Relaxed structures: Si3C

Hydrostatic pressure was applied to Si3C. The atoms and the lattice relaxed at each pressure.

Si3C (P3m1), relaxed in GAM (VASP):
{"group": "P3m1", "cell": {"a": 3.388, "c": 5.843}, "sites": [["C", "1b", "1/3", "2/3", 0.435], ["Si", "1b", "1/3", "2/3", 0.1078], ["Si", "1c", "2/3", "1/3", 0.5284], ["Si", "1c", "2/3", "1/3", 0.9288]]}

Si3C (P3m1), at 5 GPa, relaxed in r2SCAN (our DFT code):
{"group": "P3m1", "cell": {"a": 3.346, "c": 5.833}, "sites": [["C", "1b", "1/3", "2/3", 0.4361], ["Si", "1b", "1/3", "2/3", 0.1105], ["Si", "1c", "2/3", "1/3", 0.5278], ["Si", "1c", "2/3", "1/3", 0.9256]]}

Si3C (P3m1), at 5 GPa, relaxed in PBEsol (our DFT code):
{"group": "P3m1", "cell": {"a": 3.262, "c": 5.944}, "sites": [["C", "1b", "1/3", "2/3", 0.4367], ["Si", "1b", "1/3", "2/3", 0.1192], ["Si", "1c", "2/3", "1/3", 0.5274], ["Si", "1c", "2/3", "1/3", 0.9166]]}

Si3C (P3m1), at 5 GPa, relaxed in GAM (VASP):
{"group": "P3m1", "cell": {"a": 3.32, "c": 5.809}, "sites": [["C", "1b", "1/3", "2/3", 0.4365], ["Si", "1b", "1/3", "2/3", 0.1113], ["Si", "1c", "2/3", "1/3", 0.5271], ["Si", "1c", "2/3", "1/3", 0.9252]]}

Si3C (P3m1), at 5 GPa, relaxed in WC (GPAW):
{"group": "P3m1", "cell": {"a": 3.301, "c": 5.896}, "sites": [["C", "1b", "1/3", "2/3", 0.437], ["Si", "1b", "1/3", "2/3", 0.1157], ["Si", "1c", "2/3", "1/3", 0.5272], ["Si", "1c", "2/3", "1/3", 0.9201]]}

Si3C (P3m1), at 5 GPa, relaxed in SCAN (VASP):
{"group": "P3m1", "cell": {"a": 3.346, "c": 5.813}, "sites": [["C", "1b", "1/3", "2/3", 0.436], ["Si", "1b", "1/3", "2/3", 0.1097], ["Si", "1c", "2/3", "1/3", 0.5279], ["Si", "1c", "2/3", "1/3", 0.9263]]}

Si3C (P3m1), at 10 GPa, relaxed in r2SCAN (our DFT code):
{"group": "P3m1", "cell": {"a": 3.298, "c": 5.798}, "sites": [["C", "1b", "1/3", "2/3", 0.4369], ["Si", "1b", "1/3", "2/3", 0.1122], ["Si", "1c", "2/3", "1/3", 0.5276], ["Si", "1c", "2/3", "1/3", 0.9233]]}

Si3C (P3m1), at 10 GPa, relaxed in PBEsol (our DFT code):
{"group": "P3m1", "cell": {"a": 3.197, "c": 5.947}, "sites": [["C", "1b", "1/3", "2/3", 0.4368], ["Si", "1b", "1/3", "2/3", 0.1224], ["Si", "1c", "2/3", "1/3", 0.5282], ["Si", "1c", "2/3", "1/3", 0.9127]]}

Si3C (P3m1), at 10 GPa, relaxed in GAM (VASP):
{"group": "P3m1", "cell": {"a": 3.268, "c": 5.775}, "sites": [["C", "1b", "1/3", "2/3", 0.4375], ["Si", "1b", "1/3", "2/3", 0.1134], ["Si", "1c", "2/3", "1/3", 0.5265], ["Si", "1c", "2/3", "1/3", 0.9226]]}

Si3C (P3m1), at 10 GPa, relaxed in WC (GPAW):
{"group": "P3m1", "cell": {"a": 3.211, "c": 5.944}, "sites": [["C", "1b", "1/3", "2/3", 0.4367], ["Si", "1b", "1/3", "2/3", 0.1213], ["Si", "1c", "2/3", "1/3", 0.5284], ["Si", "1c", "2/3", "1/3", 0.9135]]}

Si3C (P3m1), at 10 GPa, relaxed in SCAN (VASP):
{"group": "P3m1", "cell": {"a": 3.298, "c": 5.779}, "sites": [["C", "1b", "1/3", "2/3", 0.4368], ["Si", "1b", "1/3", "2/3", 0.1115], ["Si", "1c", "2/3", "1/3", 0.5279], ["Si", "1c", "2/3", "1/3", 0.9239]]}

Si3C (P3m1), at 15 GPa, relaxed in r2SCAN (our DFT code) (doubtful):
{"group": "P3m1", "cell": {"a": 3.203, "c": 5.861}, "sites": [["C", "1b", "1/3", "2/3", 0.4366], ["Si", "1b", "1/3", "2/3", 0.1193], ["Si", "1c", "2/3", "1/3", 0.5285], ["Si", "1c", "2/3", "1/3", 0.9156]]}

Si3C (P3m1), at 15 GPa, relaxed in PBEsol (our DFT code):
{"group": "P3m1", "cell": {"a": 3.14, "c": 5.954}, "sites": [["C", "1b", "1/3", "2/3", 0.4366], ["Si", "1b", "1/3", "2/3", 0.125], ["Si", "1c", "2/3", "1/3", 0.529], ["Si", "1c", "2/3", "1/3", 0.9094]]}

Si3C (P3m1), at 15 GPa, relaxed in WC (GPAW):
{"group": "P3m1", "cell": {"a": 3.159, "c": 5.939}, "sites": [["C", "1b", "1/3", "2/3", 0.4367], ["Si", "1b", "1/3", "2/3", 0.1236], ["Si", "1c", "2/3", "1/3", 0.529], ["Si", "1c", "2/3", "1/3", 0.9106]]}

Si3C (P3m1), at 15 GPa, relaxed in SCAN (VASP):
{"group": "P3m1", "cell": {"a": 3.245, "c": 5.768}, "sites": [["C", "1b", "1/3", "2/3", 0.4374], ["Si", "1b", "1/3", "2/3", 0.1144], ["Si", "1c", "2/3", "1/3", 0.5278], ["Si", "1c", "2/3", "1/3", 0.9205]]}

Si3C (P3m1), at 20 GPa, relaxed in r2SCAN (our DFT code) (doubtful: the cell's symmetry or starting geometry may have kept it from a lower structure):
{"group": "P3m1", "cell": {"a": 2.87, "c": 6.618}, "sites": [["C", "1b", "1/3", "2/3", 0.4334], ["Si", "1b", "1/3", "2/3", 0.154], ["Si", "1c", "2/3", "1/3", 0.5333], ["Si", "1c", "2/3", "1/3", 0.8793]]}

Si3C (P3m1), at 20 GPa, relaxed in PBEsol (our DFT code):
{"group": "P3m1", "cell": {"a": 2.854, "c": 6.664}, "sites": [["C", "1b", "1/3", "2/3", 0.4322], ["Si", "1b", "1/3", "2/3", 0.1559], ["Si", "1c", "2/3", "1/3", 0.5339], ["Si", "1c", "2/3", "1/3", 0.878]]}

Si3C (P3m1), at 20 GPa, relaxed in GAM (VASP):
{"group": "P3m1", "cell": {"a": 2.743, "c": 6.655}, "sites": [["C", "1b", "1/3", "2/3", 0.4279], ["Si", "1b", "1/3", "2/3", 0.1583], ["Si", "1c", "2/3", "1/3", 0.5369], ["Si", "1c", "2/3", "1/3", 0.8769]]}

Si3C (P3m1), at 20 GPa, relaxed in WC (GPAW):
{"group": "P3m1", "cell": {"a": 2.863, "c": 6.68}, "sites": [["C", "1b", "1/3", "2/3", 0.4325], ["Si", "1b", "1/3", "2/3", 0.1559], ["Si", "1c", "2/3", "1/3", 0.5339], ["Si", "1c", "2/3", "1/3", 0.8778]]}

Si3C (P3m1), at 20 GPa, relaxed in SCAN (VASP) (doubtful: the cell's symmetry or starting geometry may have kept it from a lower structure):
{"group": "P3m1", "cell": {"a": 2.871, "c": 6.59}, "sites": [["C", "1b", "1/3", "2/3", 0.4335], ["Si", "1b", "1/3", "2/3", 0.1536], ["Si", "1c", "2/3", "1/3", 0.5337], ["Si", "1c", "2/3", "1/3", 0.8791]]}
